Trigonal Sn3CuNi2 from first principles

This crystal was modelled from SnCu (P63/mmc) by replacing 66.7% of the Cu by Ag in an ordered pattern, then replacing Ag by Ni.

Method
r2SCAN: meta-GGA DFT (our DFT code), gave the structure
PBEsol: plane-wave DFT (our DFT code), relaxed for itself
SevenNet-l3i5: machine-learned potential, relaxed for itself

Computing times, on virtual CPUs of a shared AMD EPYC server
Method | k-points | One run
r2SCAN (our DFT code) | 5×5×5 | 68 s on 1 CPU
PBEsol (our DFT code) | 5×5×5 | 31 s on 1 CPU
rMS-RPBEl (VASP) | 5×5×5 | not given
MS2 (VASP) | 5×5×5 | not given
SevenNet-l3i5 | n/a | under 1 s on 1 CPU
PBEsol+DMFT (w2dynamics) | 6×6×6 | not given
One run is the wall time to compute the 12-atom cell from scratch, at fixed geometry with those k-points, plus any analysis of its bands, orbitals and charges, which differs between methods. DMFT's k-points and times are for primitive cells, which can have fewer atoms, and one run covers its bands and all the iterations of its loop.

The properties listed below are for a state with no moment on Ni. The density of states is a broadened average over interpolated bands, and can be 20% or more from the value at the Fermi level itself.

Properties
Property | Method and value
Formation energy (eV/atom) | r2SCAN gives −0.137, PBEsol gives −0.226, SevenNet-l3i5 gives −0.160
Volume per atom (Å³) | r2SCAN gives 17.44, PBEsol gives 17.18, SevenNet-l3i5 gives 17.89
Bulk modulus (GPa) | r2SCAN gives 115, PBEsol gives 118, SevenNet-l3i5 gives 98
Density of states within 0.4 eV of E_F (states/eV per atom) | r2SCAN gives 0.45, PBEsol gives 0.47
Shear modulus (GPa) | r2SCAN gives 49, PBEsol gives 49, SevenNet-l3i5 gives 20
Debye temperature from elasticity (K) | r2SCAN gives 307, PBEsol gives 307, SevenNet-l3i5 gives 199
Highest phonon at Γ (cm⁻¹) | PBEsol gives 259, SevenNet-l3i5 gives 238

It has no band gap in r2SCAN, and the states at the Fermi level are mainly Ni d and Sn p. Dynamical mean-field theory (PBEsol+DMFT in w2dynamics; U = 8.5 eV and J = 0.93 eV on Ni d) describes the paramagnet at 600 K. Such results depend on U and J. The paramagnet is a Fermi liquid. It has a mass enhancement of 1.2 and no large unscreened d moment.

Stability
At 0 K, PBEsol finds no imaginary vibration at the zone centre.

Structure
{"space_group": "R-3c (No. 167, hexagonal axes)", "abc_angstrom": [6.928, 6.928, 15.107], "angles": [90, 90, 120], "sites": [["Cu", "6b", 0, 0, 0], ["Ni", "12c", 0, 0, 0.1649], ["Sn", "18e", 0, 0.6744, 0.25]]}